Relaxed structures: Ba3Al2GeSi

In Ba3Al2GeSi, a fraction x of the Al atoms was replaced by Ga. Every composition used one cell of 14 atoms with 4 of these sites, and the atoms and the lattice relaxed.

Ba6Al3GaGe2Si2 (P1), relaxed in PBEsol (GPAW):
14
Lattice="4.2847 5.0262 0.0002 4.2847 -5.0262 0.0001 -2.1427 -2.5131 -9.9312" pbc="T T T"
Ge 4.284 0.002 -8.974
Si 4.282 -5.027 -8.936
Al 2.123 -0.002 -7.584
Ga 2.163 -5.025 -7.543
Ba 0.001 -2.516 -6.303
Ba 4.285 -2.511 -6.301
Al 2.159 0.002 -4.992
Al 6.411 -0.002 -5
Ge 4.283 -5.023 -3.597
Si 4.287 -0.003 -3.636
Ba 2.136 -2.513 -2.61
Ba 2.149 2.513 -2.595
Ba 4.282 -4.995 -0.007
Ba 4.285 -0.031 -0.022

Ba3AlGaGeSi (Cc), relaxed in PBEsol (GPAW):
{"group": "Cc", "cell": {"a": 6.592, "b": 19.81, "c": 6.592, "beta": 99.03}, "sites": [["Al", "4a", 0.1859, 0.1852, 0.7519], ["Ba", "4a", 0.1836, 0.2501, 0.2498], ["Ba", "4a", 0.4316, 0.4341, 0.5041], ["Ba", "4a", 0.4359, 0.0652, 0.496], ["Ga", "4a", 0.1812, 0.3132, 0.7478], ["Ge", "4a", 0.4334, 0.385, 0.0007], ["Si", "4a", 0.434, 0.1169, 0.9996]]}

Ba6AlGa3Ge2Si2 (P1), relaxed in PBEsol (GPAW):
14
Lattice="4.2744 4.9982 0 4.2744 -4.9983 0 -2.1372 -2.4991 -9.889" pbc="T T T"
Ba -2.132 -2.5 -9.882
Si 4.275 -4.996 -8.887
Ge 4.273 -0.002 -8.925
Ga 2.158 -4.998 -7.512
Ga 2.116 -0.001 -7.512
Ba 0 -2.501 -6.274
Ba 4.274 -2.496 -6.275
Ga 2.12 -4.999 -5.012
Al 2.154 0.001 -4.98
Ge 0.002 -0.002 -3.592
Si 4.275 0.001 -3.631
Ba 2.14 -2.528 -2.613
Ba 6.411 -2.47 -2.598
Ba 4.268 0.002 -0.008

Ba3Ga2GeSi (C2/c), relaxed in PBEsol (GPAW):
{"group": "C2/c", "cell": {"a": 6.562, "b": 19.744, "c": 6.562, "beta": 98.84}, "sites": [["Ba", "4c", 0.25, 0.25, 0], ["Ba", "4e", 0, 0.0666, 0.75], ["Ba", "4e", 0, 0.4342, 0.75], ["Ga", "8f", 0.2477, 0.3132, 0.4977], ["Ge", "4e", 0, 0.1154, 0.25], ["Si", "4e", 0, 0.3826, 0.25]]}
